Relaxed structures: Ta3Al5

In Ta3Al5, one Al atom in 20 (next to 8 Al and 4 Ta) was replaced by Zn, Ga or In. All runs used one cell of 32 atoms, in which the atoms and the lattice relaxed.

Ta3Al5 (P4/mmm), relaxed in PBEsol (VASP):
{"group": "P4/mmm", "cell": {"a": 3.94, "c": 8.263}, "sites": [["Al", "1a", 0, 0, 0], ["Al", "4i", 0, 0.5, 0.2503], ["Ta", "1b", 0, 0, 0.5], ["Ta", "1c", 0.5, 0.5, 0], ["Ta", "1d", 0.5, 0.5, 0.5]]}

Zn substituting for Al (next to 8 Al and 4 Ta) in Ta3Al5 (P4/mmm), 1 in 20, relaxed in PBEsol (VASP):
{"group": "I4/mmm", "cell": {"a": 7.872, "c": 16.514}, "sites": [["Al", "2b", 0, 0, 0.5], ["Al", "4c", 0, 0.5, 0], ["Al", "16n", 0, 0.2488, 0.1242], ["Al", "16n", 0, 0.2499, 0.3746], ["Ta", "4d", 0, 0.5, 0.25], ["Ta", "4e", 0, 0, 0.2496], ["Ta", "8f", 0.25, 0.25, 0.25], ["Ta", "8h", 0.2475, 0.2475, 0.5], ["Zn", "2a", 0, 0, 0]]}

Ga substituting for Al (next to 8 Al and 4 Ta) in Ta3Al5 (P4/mmm), 1 in 20, relaxed in PBEsol (VASP):
{"group": "I4/mmm", "cell": {"a": 7.874, "c": 16.547}, "sites": [["Al", "2b", 0, 0, 0.5], ["Al", "4c", 0, 0.5, 0], ["Al", "16n", 0, 0.2498, 0.3752], ["Al", "16n", 0, 0.2504, 0.1257], ["Ga", "2a", 0, 0, 0], ["Ta", "4d", 0, 0.5, 0.25], ["Ta", "4e", 0, 0, 0.2504], ["Ta", "8f", 0.25, 0.25, 0.25], ["Ta", "8h", 0.2483, 0.2483, 0]]}

In substituting for Al (next to 8 Al and 4 Ta) in Ta3Al5 (P4/mmm), 1 in 20, relaxed in PBEsol (VASP):
{"group": "I4/mmm", "cell": {"a": 7.912, "c": 16.578}, "sites": [["Al", "2b", 0, 0, 0.5], ["Al", "4c", 0, 0.5, 0], ["Al", "16n", 0, 0.2486, 0.3736], ["Al", "16n", 0, 0.2546, 0.1256], ["In", "2a", 0, 0, 0], ["Ta", "4d", 0, 0.5, 0.25], ["Ta", "4e", 0, 0, 0.2478], ["Ta", "8f", 0.25, 0.25, 0.25], ["Ta", "8h", 0.2408, 0.2408, 0.5]]}
